Relaxed structures: Hf3Se3S2Te

In Hf3Se3S2Te, every Hf atom was replaced by Ti, Zr, Mo or Sn. Each began in the structure of Hf3Se3S2Te, and the atoms and the lattice relaxed within its symmetry.

Hf3Se3S2Te (P1), relaxed in r2SCAN+rVV10:
9
Lattice="3.1753 1.8898 6.3057 -3.315 1.8903 6.3801 -0.0694 -3.7248 6.3258" pbc="T T T"
Te -0.105 0.01 4.524
Hf 2.125 0.057 6.342
S 0.996 1.862 7.737
Se 1.032 -1.815 7.91
Se -2.185 -0.006 7.952
Se -0.162 0.054 11.136
Hf -1.235 -1.807 12.725
Hf 2.009 -0.029 12.692
S -0.206 0.061 17.661

Ti3Se3S2Te (P1), relaxed in rVV10:
9
Lattice="3.0297 1.8019 6.1662 -3.1492 1.803 6.2314 -0.0588 -3.5444 6.1801" pbc="T T T"
Te -0.099 0.008 4.397
Ti 2.043 0.079 6.204
S 0.947 1.771 7.578
Se 0.991 -1.719 7.754
Se -2.07 -0.011 7.79
Se -0.139 0.062 10.84
Ti -1.169 -1.704 12.449
Ti 1.923 -0.054 12.419
S -0.169 0.066 17.225

Zr3Se3S2Te (P1), relaxed in rVV10:
9
Lattice="3.2301 1.9252 6.2556 -3.377 1.9257 6.3326 -0.073 -3.7903 6.2759" pbc="T T T"
Te -0.115 0.009 4.438
Zr 2.162 0.062 6.288
S 1.009 1.894 7.712
Se 1.05 -1.84 7.899
Se -2.224 -0.009 7.942
Se -0.169 0.059 10.992
Zr -1.262 -1.835 12.634
Zr 2.039 -0.03 12.598
S -0.213 0.068 17.485

Mo3Se3S2Te (P1), relaxed in rVV10:
9
Lattice="2.9708 1.6973 6.2171 -3.0421 1.7084 6.2662 -0.0255 -3.5265 6.2637" pbc="T T T"
Te -0.058 -0.051 4.42
Mo 2.034 0.339 6.249
Mo -0.753 -2.047 6.286
Mo -1.379 1.595 6.294
S 0.909 1.766 7.706
Se 1.065 -1.736 7.916
Se -2.04 -0.137 7.917
Se -0.08 -0.081 11.122
S -0.085 -0.132 17.077

Sn3Se3S2Te (P1), relaxed in rVV10:
9
Lattice="3.3754 1.9683 6.0766 -3.417 1.9698 6.0957 -0.0188 -3.9212 6.0763" pbc="T T T"
Te -0.051 0.001 4.258
S 1.096 1.962 7.563
Se 1.14 -1.928 7.719
Se -2.271 -0.023 7.734
Se -0.04 0.018 10.569
Sn -1.191 -1.913 12.197
Sn 2.202 -0.081 12.189
Sn -1.133 2.027 12.179
S -0.055 0.021 16.834

Mo3Se3S2Te (P1), held on the lattice of Hf3Se3S2Te, relaxed in r2SCAN+rVV10:
9
Lattice="3.1757 1.8899 6.3056 -3.3145 1.8903 6.3796 -0.069 -3.7248 6.3255" pbc="T T T"
Te -0.084 0.015 4.796
Mo 2.321 0.486 6.39
S 1.038 1.86 7.741
Se 1.046 -1.757 7.763
Se -2.143 -0.041 7.797
Se -0.155 0.026 11.379
Mo -1.731 -1.804 12.695
Mo 2.229 -0.452 12.712
S -0.245 0.053 17.402

Mo3Se3S2Te (P1), held on the lattice of Hf3Se3S2Te, relaxed in rVV10:
9
Lattice="3.2029 1.9121 6.2838 -3.3563 1.9124 6.3642 -0.0764 -3.7624 6.3051" pbc="T T T"
Te -0.09 0.014 4.742
Mo 2.323 0.499 6.374
Se 1.053 -1.777 7.772
Se -2.162 -0.03 7.797
S 1.088 1.881 7.799
Se -0.174 0.023 11.307
Mo -1.767 -1.808 12.626
Mo 2.225 -0.462 12.674
S -0.289 0.058 17.309
